Orthorhombic Ho5Co2Hg2In2 from first principles

The starting structure is that of Y5Pd2In4 (Pbam), with Y replaced by Ho, Pd replaced by Co, and the In on one of its sites replaced by Hg.

Method
VASP relaxed the atoms and the lattice in PBE, with PBE PAW potentials (Co, In_d, Ho_3, Hg), a 520 eV cutoff, Gaussian smearing of 0.1 eV and 3×2×8 k-points along the computed cell's own vectors. The spins are collinear and spin–orbit coupling is left out, so no moment has an orbital part. An atom's moment is the part within a sphere round it, so the atoms' moments needn't add up to the cell's.

Computing times, on virtual CPUs of a shared Intel Xeon server
Method | k-points | Work | Runs | Total CPU time
PBE (VASP) | 3×2×8 | 1 cell of 22 atoms, relaxed | 5 | 19 h
A total includes any relaxation, mostly from another method's geometry, and further runs for band edges, spin states, other properties or references, whose cells and meshes can differ.

The 4f electrons of Ho are frozen in the core, as in Ho³⁺, so no computed moment includes theirs. By Hund's rules the free ion has 10 μB, from spin and orbit together, and a crystal's field can lower that. The PBE formation energy is against the pure elements, each relaxed by the same method, and has no fitted corrections. In a test on known compounds, such values lay typically 0.05 eV per atom from measured enthalpies, and over 0.18 in one case of ten. It doesn't show whether the crystal is stable against other compounds.

Structure
The crystal is orthorhombic, Pbam (No. 55), with a = 7.859 Å, b = 17.827 Å, c = 3.572 Å. These and the sites are of the conventional cell, and the computed one has 22 atoms.

Element | Site | Position | Spin moment in PBE, without the 4f electrons of Ho (μB)
Co | 4g | 0.4882, 0.1943, 0 | 0.00
In | 4g | 0.2028, 0.4320, 0 | 0.00
Ho | 4h | 0.2531, 0.2778, 1/2 | 0.00
Ho | 4h | 0.3811, 0.0920, 1/2 | 0.00
Ho | 2b | 0, 0, 1/2 | 0.00
Hg | 4g | 0.0647, 0.1506, 0 | 0.00

Results
Property | Method and value
Net spin moment of the 22-atom cell, without the 4f electrons of Ho | PBE gives 0.00 μB
Formation energy | PBE gives −0.400 eV/atom
Volume | PBE gives 22.75 Å³ per atom

In PBE the state given has no atom with a moment of 0.1 μB or more, and no gap or one of under 0.1 eV. Its spins started with sizes of 2.5 μB on Co. The crystal was first relaxed from a start with parallel spins, and two other patterns of signs were then tried at that geometry. Both ended with much the same moments as the first. An order that wasn't tried may lie lower. The relaxation kept the symmetry of the atoms and their starting spins. Any distortions of under 0.02 Å were then averaged out.